Relaxed structures from a DFT study of As on O's site in HfO2 (P21/c)

They can include metastable forms and reference structures, such as a clean host or a free molecule. Learned potentials proposed many of the starting structures, and made any amorphous part.

A periodic cell (AsHf24O47, charge +5), relaxed in HSE06:
72
Lattice="5.9776 -5.1817 -5.2301 5.9776 5.1817 -5.2301 3.3847 0 10.4407" pbc="T T T"
O 8.506 0.897 -7.065
Hf 10.188 -0.162 -6.834
Hf 7.275 2.373 -6.355
Hf 7.305 -2.754 -6.333
O 9.169 -1.717 -5.989
O 11.782 -0.904 -5.325
O 10.683 1.362 -5.267
O 6.176 3.932 -5.214
O 6.242 -1.262 -5.139
O 7.928 1.822 -4.38
O 7.974 -3.448 -4.335
Hf 9.629 2.862 -4.167
Hf 9.629 -2.448 -4.121
Hf 6.845 0.203 -3.748
O 8.601 -0.811 -3.451
Hf 11.635 0.345 -3.523
O 5.263 1.332 -2.773
O 5.583 -3.885 -2.604
O 10.867 -1.33 -2.584
O 10.224 1.404 -2.614
O 5.843 3.822 -2.587
O 5.715 -1.303 -2.543
O 12.696 0.85 -1.89
O 7.516 0.756 -1.756
O 2.453 0.914 -1.832
Hf 14.468 -0.156 -1.587
Hf 4.142 -0.143 -1.576
Hf 9.234 -0.27 -1.504
Hf 6.398 2.293 -1.203
Hf 6.24 -2.586 -1.027
O 8.131 -1.933 -0.924
O 8.229 3.411 -0.887
O 2.956 -1.631 -0.769
As 7.476 5.006 -0.242
O 9.997 1.206 -0.084
O 4.873 1.367 -0.135
O 10.419 -1.307 0.056
O 5.293 -1.165 0.057
O 7.091 -3.587 0.724
O 12.351 1.672 0.79
O 7.191 1.812 0.771
Hf 8.918 -2.417 1.05
Hf 9.001 2.664 1.064
Hf 0.822 0.102 1.385
Hf 6.103 0.268 1.448
O 7.799 4.483 1.408
Hf 11.133 0.158 1.5
O 7.765 -0.88 1.691
O 12.889 -0.857 1.764
O 2.598 -0.709 1.938
O 9.522 -3.839 2.467
O 4.47 1.32 2.47
O 9.57 1.286 2.485
O 5.061 -1.405 2.622
O 9.945 3.832 2.645
O 10.065 -1.353 2.686
O 6.719 0.811 3.38
Hf 3.756 -0.263 3.578
Hf 8.468 -0.228 3.662
Hf 5.611 2.396 4.104
Hf 5.624 -2.832 4.197
O 7.3 3.467 4.267
O 7.33 -1.75 4.413
O 9.121 -3.933 5.068
O 3.986 1.184 5.08
O 9.097 1.244 5.054
O 4.554 -1.311 5.279
O 6.287 1.745 5.976
Hf 8.022 2.769 6.23
Hf 8.043 -2.356 6.281
Hf 5.135 0.213 6.719
O 6.817 -0.884 7.016

A periodic cell (AsHf24O47, charge +4, net moment 1 μB), relaxed in HSE06:
72
Lattice="5.9776 -5.1817 -5.2301 5.9776 5.1817 -5.2301 3.3847 0 10.4407" pbc="T T T"
O 8.512 0.899 -7.053
Hf 10.188 -0.216 -6.77
Hf 7.279 2.371 -6.354
Hf 7.284 -2.774 -6.327
O 9.012 -1.732 -6.06
O 10.732 1.325 -5.291
O 6.205 3.937 -5.192
O 6.216 -1.261 -5.121
O 11.277 -1.239 -5.136
O 7.998 -3.466 -4.377
O 7.948 1.811 -4.388
Hf 9.699 -2.385 -4.174
Hf 9.654 2.844 -4.155
Hf 6.846 0.214 -3.729
Hf 11.666 0.254 -3.63
O 8.594 -0.812 -3.459
O 5.265 1.36 -2.761
O 10.266 1.368 -2.666
O 5.577 -3.857 -2.633
O 5.721 -1.289 -2.525
O 10.854 -1.324 -2.524
O 5.851 3.867 -2.521
O 12.681 0.797 -1.901
O 7.526 0.798 -1.753
O 2.437 0.879 -1.838
Hf 4.144 -0.159 -1.567
Hf 14.462 -0.147 -1.586
Hf 9.248 -0.248 -1.517
Hf 6.364 2.334 -1.152
Hf 6.268 -2.605 -1.031
O 8.154 -1.916 -0.931
O 8.184 3.465 -0.881
O 2.977 -1.654 -0.771
As 7.582 5.153 -0.285
O 9.988 1.234 -0.103
O 4.861 1.279 -0.148
O 10.441 -1.273 0.072
O 5.309 -1.209 0.066
O 7.14 -3.491 0.777
O 12.341 1.675 0.776
O 7.186 1.821 0.792
Hf 8.997 2.687 1.042
Hf 8.935 -2.381 1.06
Hf 0.849 0.132 1.392
Hf 6.101 0.261 1.434
O 7.745 4.504 1.375
Hf 11.147 0.172 1.514
O 7.783 -0.839 1.686
O 12.9 -0.852 1.771
O 2.626 -0.721 1.946
O 9.516 -3.844 2.449
O 4.484 1.34 2.447
O 9.57 1.303 2.478
O 5.078 -1.425 2.611
O 9.928 3.838 2.63
O 10.046 -1.344 2.694
O 6.696 0.792 3.395
Hf 3.806 -0.235 3.578
Hf 8.464 -0.224 3.67
Hf 5.621 2.417 4.104
Hf 5.638 -2.867 4.151
O 7.336 3.452 4.269
O 7.339 -1.777 4.385
O 9.092 -3.948 5.076
O 4.066 1.231 5.075
O 9.107 1.248 5.058
O 4.562 -1.3 5.265
O 6.319 1.756 5.99
Hf 8.034 2.788 6.246
Hf 8.045 -2.367 6.288
Hf 5.153 0.224 6.713
O 6.825 -0.887 7

A periodic cell (AsHf24O47, charge +3), relaxed in HSE06:
72
Lattice="5.9776 -5.1817 -5.2301 5.9776 5.1817 -5.2301 3.3847 0 10.4407" pbc="T T T"
O 8.481 0.884 -7.046
Hf 10.107 -0.21 -6.688
Hf 7.255 -2.784 -6.339
Hf 7.287 2.371 -6.315
As 13.131 -0.112 -6.241
O 8.962 -1.714 -6.028
O 10.752 1.303 -5.336
O 6.218 -1.26 -5.102
O 11.2 -1.341 -5.074
O 6.184 3.897 -5.106
O 8.025 -3.477 -4.42
O 7.992 1.761 -4.407
Hf 9.692 -2.358 -4.117
Hf 9.728 2.772 -4.138
Hf 6.845 0.231 -3.701
Hf 11.956 0.205 -3.749
O 8.557 -0.828 -3.434
O 5.594 -3.793 -2.661
O 10.376 1.323 -2.714
O 5.287 1.489 -2.726
O 10.867 -1.33 -2.518
O 5.725 -1.229 -2.492
O 6.097 4.1 -2.217
O 12.708 0.804 -1.853
O 2.446 0.893 -1.843
O 7.582 0.856 -1.776
Hf 14.429 -0.209 -1.596
Hf 4.115 -0.189 -1.542
Hf 9.334 -0.203 -1.541
Hf 6.359 2.256 -1.051
Hf 6.327 -2.584 -1.007
O 8.188 -1.838 -0.921
O 3.007 -1.701 -0.797
O 8.159 3.578 -0.837
O 4.854 1.222 -0.117
O 9.993 1.26 -0.104
O 10.473 -1.261 0.086
O 5.318 -1.228 0.091
O 12.351 1.67 0.792
O 7.211 1.757 0.775
O 7.096 -3.316 0.855
Hf 8.895 -2.393 1.056
Hf 8.966 2.78 1.117
Hf 0.914 0.187 1.366
Hf 6.086 0.229 1.48
Hf 11.143 0.189 1.509
O 7.796 -0.806 1.724
O 7.748 4.33 1.715
O 12.997 -0.86 1.834
O 2.681 -0.806 1.826
O 9.516 -3.85 2.453
O 4.458 1.326 2.467
O 9.578 1.327 2.487
O 5.065 -1.408 2.653
O 10.051 -1.334 2.698
O 10.034 3.839 2.696
O 6.705 0.824 3.405
Hf 3.717 -0.243 3.59
Hf 8.46 -0.228 3.674
Hf 5.637 -2.88 4.134
Hf 5.545 2.409 4.086
O 7.285 3.425 4.327
O 7.336 -1.768 4.395
O 9.106 -3.948 5.074
O 3.977 1.215 5.062
O 9.092 1.235 5.083
O 4.532 -1.299 5.284
O 6.249 1.734 5.981
Hf 7.941 2.735 6.18
Hf 8.053 -2.364 6.303
Hf 5.111 0.203 6.721
O 6.84 -0.858 6.993

A periodic cell (AsHf24O47, charge +2, net moment 1 μB), relaxed in HSE06:
72
Lattice="5.9776 -5.1817 -5.2301 5.9776 5.1817 -5.2301 3.3847 0 10.4407" pbc="T T T"
O 8.436 0.854 -7.057
Hf 10.122 -0.247 -6.781
Hf 7.278 2.369 -6.365
Hf 7.252 -2.79 -6.327
O 8.998 -1.768 -6.054
O 10.663 1.257 -5.308
O 11.345 -1.221 -5.193
O 6.167 3.918 -5.18
O 6.212 -1.279 -5.109
O 8.032 -3.526 -4.398
O 7.92 1.833 -4.405
Hf 9.823 -2.362 -4.202
Hf 9.628 2.837 -4.104
Hf 11.958 0.209 -3.751
Hf 6.841 0.229 -3.736
O 8.637 -0.706 -3.57
O 5.265 1.359 -2.758
O 5.321 -3.884 -2.678
O 10.392 1.342 -2.742
O 10.921 -1.325 -2.565
O 5.782 3.875 -2.552
O 5.691 -1.294 -2.505
As 8.268 -3.012 -2.249
O 12.738 0.904 -1.909
O 2.432 0.885 -1.829
O 7.601 0.873 -1.842
Hf 9.348 -0.155 -1.616
Hf 14.41 -0.225 -1.603
Hf 4.142 -0.139 -1.551
Hf 6.443 2.397 -1.149
Hf 6.055 -2.707 -0.996
O 8.009 -1.712 -0.855
O 3.013 -1.705 -0.802
O 8.14 3.555 -0.834
O 4.884 1.302 -0.176
O 9.985 1.254 -0.165
O 10.368 -1.282 0.041
O 5.245 -1.211 0.14
O 7.151 -3.548 0.596
O 7.208 1.722 0.721
O 12.3 1.68 0.772
Hf 8.896 2.811 1.05
Hf 8.876 -2.421 1.059
Hf 0.743 0.128 1.413
Hf 6.081 0.231 1.462
Hf 11.082 0.188 1.474
O 7.711 -0.954 1.783
O 12.808 -0.894 1.776
O 7.695 4.291 1.771
O 2.524 -0.778 1.896
O 9.505 -3.852 2.449
O 4.601 1.257 2.413
O 9.536 1.318 2.438
O 4.922 -1.377 2.71
O 10.032 -1.358 2.687
O 10.01 3.842 2.678
O 6.804 0.873 3.369
Hf 3.507 -0.303 3.696
Hf 8.472 -0.229 3.671
Hf 5.601 -2.837 4.121
Hf 5.588 2.367 4.068
O 7.289 -1.718 4.425
O 7.251 3.476 4.384
O 3.979 1.242 5.045
O 9.084 -3.937 5.085
O 9.097 1.243 5.061
O 4.515 -1.276 5.314
O 6.275 1.714 5.974
Hf 7.993 -2.359 6.295
Hf 7.982 2.776 6.259
Hf 5.116 0.212 6.722
O 6.808 -0.866 7.015

A periodic cell (AsHf24O47, charge +1), relaxed in HSE06:
72
Lattice="5.9776 -5.1817 -5.2301 5.9776 5.1817 -5.2301 3.3847 0 10.4407" pbc="T T T"
O 8.496 0.898 -7.036
Hf 10.214 -0.198 -6.717
Hf 7.272 -2.769 -6.326
Hf 7.31 2.394 -6.339
O 8.98 -1.709 -6.046
O 10.709 1.341 -5.313
O 11.212 -1.338 -5.107
O 6.21 -1.238 -5.141
O 6.234 3.953 -5.14
O 7.976 -3.437 -4.37
O 7.971 1.815 -4.377
Hf 9.711 -2.395 -4.143
Hf 9.709 2.817 -4.115
Hf 11.921 0.125 -3.724
Hf 6.858 0.233 -3.729
O 8.588 -0.823 -3.473
O 5.381 -3.781 -2.749
O 10.374 1.306 -2.726
O 5.295 1.387 -2.734
O 5.725 -1.246 -2.556
O 10.875 -1.355 -2.517
O 5.853 3.902 -2.487
O 12.751 0.865 -1.908
O 7.538 0.771 -1.794
O 2.458 0.9 -1.812
Hf 9.305 -0.216 -1.555
Hf 14.46 -0.216 -1.597
Hf 4.163 -0.143 -1.542
Hf 6.247 -2.602 -1.115
Hf 6.468 2.363 -1.119
O 8.326 3.24 -0.98
O 8.154 -1.808 -0.918
O 3.024 -1.669 -0.781
As 7.397 -4.845 -0.629
O 10.023 1.219 -0.122
O 4.861 1.26 -0.125
O 10.473 -1.258 0.084
O 5.319 -1.212 0.089
O 7.176 -3.415 0.713
O 7.195 1.735 0.765
O 12.334 1.694 0.758
Hf 8.946 -2.346 1.031
Hf 8.929 2.783 1.03
Hf 0.849 0.189 1.453
Hf 6.049 0.241 1.466
Hf 11.149 0.215 1.514
O 7.762 -0.852 1.726
O 12.884 -0.845 1.825
O 7.682 4.195 1.839
O 2.63 -0.731 1.883
O 9.528 -3.831 2.428
O 4.468 1.307 2.483
O 9.57 1.342 2.46
O 5.046 -1.424 2.643
O 10.046 -1.325 2.687
O 10.053 3.862 2.68
O 6.753 0.864 3.381
Hf 3.68 -0.261 3.691
Hf 8.475 -0.202 3.659
Hf 5.614 -2.884 4.1
Hf 5.634 2.41 4.119
O 7.307 -1.727 4.367
O 7.307 3.504 4.437
O 9.104 -3.924 5.061
O 4.129 1.269 5.079
O 9.118 1.273 5.065
O 4.57 -1.271 5.311
O 6.359 1.747 6.026
Hf 8.023 -2.346 6.258
Hf 8.045 2.828 6.303
Hf 5.157 0.24 6.729
O 6.839 -0.858 7.01

A periodic cell (AsHf24O47, net moment 1 μB), relaxed in HSE06:
72
Lattice="5.9776 -5.1817 -5.2301 5.9776 5.1817 -5.2301 3.3847 0 10.4407" pbc="T T T"
O 8.476 0.862 -7.032
Hf 10.222 -0.194 -6.75
Hf 7.275 -2.773 -6.312
Hf 7.316 2.381 -6.33
O 8.996 -1.711 -6.045
O 10.685 1.338 -5.328
O 11.254 -1.287 -5.123
O 6.211 -1.249 -5.123
O 6.237 3.939 -5.133
O 8.006 -3.438 -4.375
O 7.975 1.789 -4.369
Hf 9.749 -2.374 -4.15
Hf 9.724 2.794 -4.11
Hf 12.019 0.214 -3.789
Hf 6.857 0.212 -3.712
O 8.584 -0.849 -3.451
O 5.305 -3.79 -2.76
O 5.296 1.35 -2.736
O 10.385 1.286 -2.723
O 10.894 -1.36 -2.529
O 5.727 -1.27 -2.532
O 5.797 3.82 -2.537
O 7.54 0.747 -1.769
O 12.721 0.775 -1.832
O 2.456 0.892 -1.804
Hf 9.33 -0.241 -1.551
Hf 14.468 -0.229 -1.576
Hf 4.164 -0.145 -1.539
Hf 11.597 2.278 -1.137
Hf 6.493 2.364 -1.119
As 7.327 -4.849 -0.98
Hf 6.236 -2.595 -1.046
O 8.406 3.149 -0.975
O 8.133 -1.818 -0.876
O 3.038 -1.706 -0.812
O 10.029 1.189 -0.111
O 4.876 1.289 -0.134
O 10.453 -1.286 0.084
O 5.284 -1.167 0.104
O 12.307 1.704 0.778
O 7.164 1.794 0.805
O 6.991 -3.177 1.016
Hf 8.943 2.775 1.033
Hf 8.85 -2.379 1.065
Hf 0.889 0.197 1.485
Hf 11.126 0.189 1.512
Hf 6.045 0.254 1.487
O 7.812 -0.735 1.714
O 12.864 -0.855 1.79
O 2.668 -0.778 1.811
O 7.76 4.288 1.762
O 9.522 -3.842 2.457
O 4.457 1.304 2.491
O 9.567 1.343 2.478
O 5.054 -1.43 2.648
O 10.029 -1.342 2.702
O 10.067 3.848 2.69
O 6.722 0.836 3.422
Hf 3.659 -0.298 3.693
Hf 8.468 -0.201 3.67
Hf 5.593 2.405 4.133
O 7.328 -1.768 4.342
O 7.326 3.439 4.393
O 9.114 -3.932 5.075
O 4.074 1.24 5.099
O 9.116 1.256 5.079
O 4.587 -1.282 5.318
O 6.329 1.747 6.037
Hf 8.013 -2.365 6.273
Hf 8.045 2.806 6.291
Hf 5.14 0.235 6.733
O 6.848 -0.843 6.998

A periodic cell (AsHf24O47, charge -1), relaxed in HSE06:
72
Lattice="5.9776 -5.1817 -5.2301 5.9776 5.1817 -5.2301 3.3847 0 10.4407" pbc="T T T"
O 8.495 0.859 -7.035
Hf 10.276 -0.188 -6.778
Hf 7.287 -2.777 -6.309
Hf 7.338 2.38 -6.332
O 9 -1.702 -6.051
O 10.693 1.35 -5.322
O 6.234 3.93 -5.154
O 11.247 -1.278 -5.113
O 6.215 -1.246 -5.125
O 8.007 -3.446 -4.39
O 7.987 1.786 -4.375
Hf 9.746 -2.366 -4.157
Hf 9.744 2.801 -4.112
Hf 12.043 0.243 -3.808
Hf 6.857 0.215 -3.709
O 8.576 -0.857 -3.433
O 5.253 -3.793 -2.79
O 5.291 1.306 -2.757
O 10.392 1.294 -2.725
O 5.712 3.721 -2.621
O 10.891 -1.352 -2.529
O 5.747 -1.288 -2.528
O 7.546 0.78 -1.775
O 12.712 0.762 -1.815
O 2.47 0.892 -1.806
Hf 14.469 -0.228 -1.573
Hf 9.339 -0.226 -1.546
Hf 4.19 -0.136 -1.543
As 7.245 -4.852 -1.105
Hf 6.527 2.429 -1.124
Hf 6.278 -2.593 -1.021
O 8.491 3.093 -0.968
O 8.13 -1.756 -0.83
O 3.054 -1.708 -0.825
O 10.047 1.178 -0.101
O 4.898 1.314 -0.146
O 10.46 -1.289 0.085
O 5.284 -1.143 0.117
O 12.297 1.727 0.774
O 7.165 1.83 0.816
Hf 8.962 2.775 1.038
O 6.964 -3.122 1.104
Hf 8.839 -2.377 1.076
Hf 0.891 0.177 1.507
Hf 11.141 0.187 1.512
Hf 6.042 0.274 1.491
O 7.822 -0.701 1.712
O 7.788 4.324 1.733
O 12.851 -0.857 1.758
O 2.677 -0.784 1.78
O 9.53 -3.844 2.464
O 4.452 1.313 2.49
O 9.578 1.347 2.484
O 5.041 -1.405 2.658
O 10.024 -1.344 2.7
O 10.076 3.847 2.69
O 6.725 0.844 3.424
Hf 3.597 -0.292 3.705
Hf 8.47 -0.197 3.665
Hf 5.616 -2.888 4.083
Hf 5.572 2.405 4.127
O 7.332 -1.767 4.326
O 7.321 3.426 4.362
O 9.108 -3.928 5.066
O 4.059 1.245 5.106
O 9.127 1.253 5.072
O 4.596 -1.267 5.322
O 6.315 1.74 6.026
Hf 8.018 -2.366 6.271
Hf 8.038 2.781 6.263
Hf 5.14 0.233 6.733
O 6.859 -0.838 6.994

A periodic cell (AsHf24O47, charge +5), relaxed in DD-RSH-CAM:
72
Lattice="5.9776 -5.1817 -5.2301 5.9776 5.1817 -5.2301 3.3847 0 10.4407" pbc="T T T"
O 8.514 0.909 -7.08
Hf 10.185 -0.158 -6.836
Hf 7.278 2.375 -6.354
Hf 7.306 -2.751 -6.336
O 9.17 -1.706 -5.969
O 11.797 -0.888 -5.335
O 10.685 1.371 -5.264
O 6.167 3.929 -5.209
O 6.232 -1.266 -5.136
O 7.979 -3.464 -4.353
O 7.938 1.806 -4.394
Hf 9.625 2.862 -4.164
Hf 9.622 -2.459 -4.114
Hf 6.847 0.198 -3.75
Hf 11.647 0.347 -3.53
O 8.588 -0.833 -3.432
O 5.274 1.326 -2.775
O 5.586 -3.89 -2.604
O 10.862 -1.32 -2.59
O 10.24 1.394 -2.618
O 5.828 3.819 -2.586
O 5.7 -1.303 -2.539
O 12.703 0.869 -1.906
O 7.524 0.766 -1.776
O 2.46 0.929 -1.849
Hf 4.137 -0.142 -1.574
Hf 14.47 -0.148 -1.582
Hf 9.232 -0.266 -1.503
Hf 6.401 2.288 -1.204
Hf 6.236 -2.583 -1.026
O 8.115 -1.907 -0.898
O 8.216 3.409 -0.869
O 2.947 -1.619 -0.754
As 7.478 4.993 -0.236
O 10.009 1.209 -0.086
O 4.882 1.371 -0.135
O 10.411 -1.309 0.057
O 5.286 -1.169 0.058
O 7.096 -3.605 0.702
O 12.357 1.663 0.771
O 7.202 1.788 0.757
Hf 8.918 -2.417 1.049
Hf 9.003 2.652 1.063
Hf 0.822 0.097 1.384
O 7.799 4.474 1.406
Hf 11.138 0.156 1.499
Hf 6.103 0.26 1.454
O 7.757 -0.895 1.71
O 12.88 -0.872 1.779
O 2.589 -0.719 1.948
O 9.528 -3.843 2.46
O 4.475 1.317 2.473
O 9.584 1.283 2.482
O 5.045 -1.401 2.625
O 9.931 3.833 2.648
O 10.057 -1.35 2.69
O 6.733 0.829 3.365
Hf 3.75 -0.257 3.582
Hf 8.467 -0.222 3.663
Hf 5.617 2.401 4.102
Hf 5.623 -2.819 4.197
O 7.294 3.487 4.283
O 7.321 -1.732 4.429
O 9.131 -3.93 5.065
O 4.008 1.195 5.076
O 9.107 1.247 5.051
O 4.54 -1.311 5.28
O 6.298 1.734 5.96
Hf 8.02 2.765 6.231
Hf 8.036 -2.354 6.28
Hf 5.136 0.214 6.716
O 6.805 -0.893 7.032

A periodic cell (AsHf24O47, charge +4, net moment 1 μB), relaxed in DD-RSH-CAM:
72
Lattice="5.9776 -5.1817 -5.2301 5.9776 5.1817 -5.2301 3.3847 0 10.4407" pbc="T T T"
O 8.521 0.909 -7.067
Hf 10.186 -0.217 -6.768
Hf 7.283 2.373 -6.354
Hf 7.286 -2.771 -6.33
O 9.003 -1.722 -6.045
O 10.738 1.33 -5.288
O 6.196 3.934 -5.188
O 6.206 -1.264 -5.118
O 11.265 -1.241 -5.132
O 8.006 -3.478 -4.394
O 7.959 1.797 -4.404
Hf 9.698 -2.388 -4.174
Hf 9.653 2.844 -4.153
Hf 6.849 0.211 -3.731
Hf 11.664 0.252 -3.63
O 8.586 -0.827 -3.443
O 5.275 1.355 -2.764
O 10.275 1.363 -2.668
O 5.584 -3.86 -2.636
O 5.709 -1.288 -2.522
O 10.847 -1.318 -2.521
O 5.837 3.864 -2.521
O 12.687 0.812 -1.916
O 2.445 0.892 -1.856
O 7.533 0.811 -1.772
Hf 4.14 -0.158 -1.567
Hf 14.46 -0.139 -1.58
Hf 9.245 -0.243 -1.515
Hf 6.366 2.334 -1.153
Hf 6.266 -2.603 -1.033
O 8.139 -1.89 -0.907
O 8.172 3.471 -0.862
O 2.969 -1.643 -0.757
As 7.591 5.15 -0.274
O 4.872 1.278 -0.152
O 10 1.238 -0.104
O 10.434 -1.275 0.075
O 5.304 -1.214 0.066
O 7.15 -3.507 0.762
O 12.348 1.664 0.758
O 7.196 1.799 0.776
Hf 8.999 2.677 1.04
Hf 8.934 -2.38 1.06
Hf 0.85 0.128 1.389
Hf 6.101 0.254 1.441
O 7.737 4.498 1.374
Hf 11.153 0.169 1.514
O 7.776 -0.851 1.703
O 12.892 -0.867 1.786
O 2.618 -0.728 1.956
O 9.522 -3.848 2.443
O 4.49 1.339 2.446
O 9.584 1.3 2.474
O 5.067 -1.423 2.612
O 9.911 3.84 2.631
O 10.037 -1.342 2.697
O 6.709 0.81 3.379
Hf 3.808 -0.233 3.575
Hf 8.461 -0.22 3.671
Hf 5.639 -2.857 4.15
Hf 5.626 2.419 4.103
O 7.328 3.47 4.285
O 7.331 -1.761 4.4
O 9.103 -3.944 5.073
O 4.082 1.238 5.068
O 9.119 1.251 5.054
O 4.548 -1.301 5.265
O 6.33 1.746 5.975
Hf 8.032 2.784 6.247
Hf 8.039 -2.366 6.288
Hf 5.155 0.225 6.708
O 6.814 -0.897 7.015

A periodic cell (AsHf24O47, charge +3), relaxed in DD-RSH-CAM:
72
Lattice="5.9776 -5.1817 -5.2301 5.9776 5.1817 -5.2301 3.3847 0 10.4407" pbc="T T T"
O 8.488 0.893 -7.058
Hf 10.102 -0.208 -6.682
Hf 7.26 -2.781 -6.34
Hf 7.29 2.374 -6.317
As 13.119 -0.127 -6.243
O 8.955 -1.702 -6.013
O 10.754 1.309 -5.336
O 6.209 -1.263 -5.1
O 11.193 -1.343 -5.071
O 6.179 3.899 -5.102
O 8.036 -3.491 -4.435
O 8 1.746 -4.423
Hf 9.691 -2.361 -4.117
Hf 9.723 2.768 -4.138
Hf 6.85 0.226 -3.702
Hf 11.958 0.205 -3.747
O 8.551 -0.841 -3.421
O 5.605 -3.788 -2.665
O 10.383 1.321 -2.716
O 5.299 1.486 -2.732
O 10.858 -1.33 -2.515
O 5.715 -1.226 -2.487
O 6.094 4.107 -2.205
O 12.715 0.817 -1.865
O 2.454 0.904 -1.856
O 7.589 0.865 -1.792
Hf 14.426 -0.206 -1.6
Hf 4.11 -0.188 -1.541
Hf 9.333 -0.2 -1.542
Hf 6.363 2.25 -1.055
Hf 6.326 -2.58 -1.004
O 8.176 -1.814 -0.901
O 2.998 -1.69 -0.783
O 8.147 3.591 -0.829
O 4.866 1.22 -0.123
O 10.004 1.261 -0.107
O 10.464 -1.262 0.09
O 5.31 -1.232 0.094
O 7.1 -3.323 0.845
O 7.22 1.742 0.757
O 12.359 1.659 0.779
Hf 8.891 -2.393 1.056
Hf 8.962 2.778 1.115
Hf 0.917 0.187 1.366
Hf 6.09 0.225 1.48
Hf 11.147 0.187 1.509
O 7.788 -0.817 1.74
O 7.739 4.317 1.727
O 2.677 -0.816 1.837
O 12.993 -0.874 1.85
O 9.525 -3.852 2.448
O 4.468 1.32 2.466
O 9.587 1.328 2.482
O 5.054 -1.403 2.659
O 10.043 -1.332 2.703
O 10.023 3.84 2.695
O 6.714 0.837 3.39
Hf 3.713 -0.239 3.592
Hf 8.458 -0.225 3.674
Hf 5.64 -2.879 4.135
Hf 5.549 2.412 4.087
O 7.278 3.439 4.343
O 7.328 -1.756 4.408
O 9.12 -3.947 5.069
O 3.991 1.219 5.058
O 9.101 1.239 5.078
O 4.52 -1.299 5.283
O 6.26 1.722 5.966
Hf 7.942 2.732 6.178
Hf 8.05 -2.363 6.3
Hf 5.115 0.203 6.72
O 6.83 -0.87 7.007

A periodic cell (AsHf24O47, charge +2, net moment 1 μB), relaxed in DD-RSH-CAM:
72
Lattice="5.9776 -5.1817 -5.2301 5.9776 5.1817 -5.2301 3.3847 0 10.4407" pbc="T T T"
O 8.444 0.865 -7.07
Hf 10.121 -0.242 -6.784
Hf 7.281 2.372 -6.365
Hf 7.256 -2.786 -6.323
O 8.994 -1.756 -6.04
O 10.67 1.263 -5.311
O 11.338 -1.221 -5.193
O 6.156 3.917 -5.175
O 6.202 -1.28 -5.105
O 8.035 -3.527 -4.39
O 7.927 1.822 -4.418
Hf 9.827 -2.362 -4.205
Hf 9.624 2.834 -4.105
Hf 11.963 0.209 -3.751
Hf 6.843 0.229 -3.737
O 8.631 -0.713 -3.558
O 5.273 1.357 -2.762
O 5.326 -3.886 -2.68
O 10.399 1.338 -2.744
O 10.918 -1.32 -2.566
O 5.772 3.875 -2.552
O 5.677 -1.291 -2.5
As 8.268 -3.006 -2.247
O 7.607 0.883 -1.855
O 12.745 0.913 -1.921
O 2.438 0.899 -1.84
Hf 9.347 -0.152 -1.619
Hf 14.406 -0.224 -1.604
Hf 4.138 -0.135 -1.551
Hf 6.45 2.4 -1.152
Hf 6.053 -2.7 -0.993
O 8.012 -1.72 -0.863
O 3.004 -1.692 -0.788
O 8.141 3.555 -0.822
O 4.893 1.308 -0.181
O 9.996 1.253 -0.169
O 10.359 -1.284 0.044
O 5.237 -1.212 0.143
O 7.149 -3.547 0.592
O 7.213 1.712 0.709
O 12.308 1.67 0.759
Hf 8.872 -2.423 1.056
Hf 8.892 2.806 1.051
Hf 0.744 0.124 1.413
Hf 6.083 0.23 1.462
Hf 11.086 0.186 1.475
O 7.706 -0.961 1.789
O 12.8 -0.906 1.789
O 7.689 4.282 1.782
O 2.519 -0.787 1.909
O 9.513 -3.852 2.446
O 4.61 1.255 2.41
O 9.546 1.316 2.435
O 4.912 -1.379 2.716
O 10.023 -1.357 2.692
O 10 3.844 2.682
O 6.812 0.882 3.355
Hf 3.507 -0.307 3.701
Hf 8.468 -0.227 3.669
Hf 5.605 -2.838 4.121
Hf 5.59 2.368 4.066
O 7.283 -1.709 4.436
O 7.243 3.484 4.395
O 3.989 1.24 5.042
O 9.096 -3.937 5.084
O 9.106 1.244 5.055
O 4.506 -1.28 5.318
O 6.282 1.702 5.96
Hf 7.989 -2.359 6.294
Hf 7.976 2.773 6.257
Hf 5.118 0.211 6.723
O 6.799 -0.875 7.028

A periodic cell (AsHf24O47, charge +1), relaxed in DD-RSH-CAM:
72
Lattice="5.9776 -5.1817 -5.2301 5.9776 5.1817 -5.2301 3.3847 0 10.4407" pbc="T T T"
O 8.506 0.911 -7.051
Hf 10.211 -0.197 -6.716
Hf 7.274 -2.767 -6.327
Hf 7.314 2.396 -6.34
O 8.971 -1.699 -6.031
O 10.716 1.351 -5.316
O 11.198 -1.339 -5.104
O 6.201 -1.241 -5.136
O 6.223 3.948 -5.138
O 7.985 -3.453 -4.388
O 7.983 1.802 -4.393
Hf 9.708 -2.401 -4.145
Hf 9.709 2.816 -4.116
Hf 11.921 0.116 -3.722
Hf 6.862 0.23 -3.731
O 8.581 -0.839 -3.456
O 5.396 -3.779 -2.752
O 10.385 1.298 -2.728
O 5.304 1.385 -2.74
O 5.716 -1.24 -2.552
O 10.866 -1.352 -2.514
O 5.84 3.903 -2.488
O 12.756 0.876 -1.924
O 7.546 0.784 -1.811
O 2.466 0.914 -1.83
Hf 9.302 -0.212 -1.553
Hf 14.456 -0.215 -1.597
Hf 4.158 -0.139 -1.543
Hf 6.245 -2.589 -1.113
Hf 6.471 2.364 -1.122
O 8.323 3.242 -0.965
O 8.142 -1.783 -0.893
O 3.016 -1.656 -0.767
As 7.4 -4.83 -0.611
O 10.036 1.219 -0.124
O 4.872 1.261 -0.131
O 10.465 -1.26 0.086
O 5.311 -1.211 0.09
O 7.186 -3.423 0.699
O 12.343 1.681 0.742
O 7.2 1.721 0.752
Hf 8.949 -2.341 1.033
Hf 8.925 2.777 1.029
Hf 0.848 0.183 1.445
Hf 6.048 0.238 1.469
Hf 11.152 0.213 1.515
O 7.755 -0.863 1.742
O 12.877 -0.857 1.839
O 2.621 -0.739 1.897
O 7.675 4.183 1.853
O 9.536 -3.833 2.421
O 4.476 1.303 2.478
O 9.581 1.339 2.457
O 5.037 -1.426 2.644
O 10.037 -1.321 2.693
O 10.042 3.866 2.683
O 6.763 0.876 3.366
Hf 3.686 -0.266 3.688
Hf 8.472 -0.199 3.661
Hf 5.616 -2.878 4.101
Hf 5.637 2.409 4.118
O 7.301 -1.717 4.382
O 7.297 3.516 4.45
O 9.114 -3.922 5.055
O 4.142 1.271 5.074
O 9.131 1.274 5.06
O 4.559 -1.273 5.314
O 6.368 1.734 6.01
Hf 8.02 -2.348 6.259
Hf 8.04 2.824 6.301
Hf 5.16 0.238 6.724
O 6.83 -0.869 7.024
